Relaxed structures: W2Mo

In W2Mo, every W atom was replaced by Al, Nb or Ta. Each began in the structure of W2Mo, and the atoms and the lattice relaxed within its symmetry.

Ta2Mo (Fmmm), relaxed in PBEsol (VASP):
{"group": "Fmmm", "cell": {"a": 3.211, "b": 4.675, "c": 13.439}, "sites": [["Mo", "4b", 0, 0, 0.5], ["Ta", "8i", 0, 0, 0.1626]]}

Ta2Mo (Fmmm), held on the lattice of W2Mo, relaxed in PBEsol (VASP):
{"group": "Fmmm", "cell": {"a": 3.146, "b": 4.454, "c": 13.362}, "sites": [["Mo", "4b", 0, 0, 0.5], ["Ta", "8i", 0, 0, 0.1635]]}
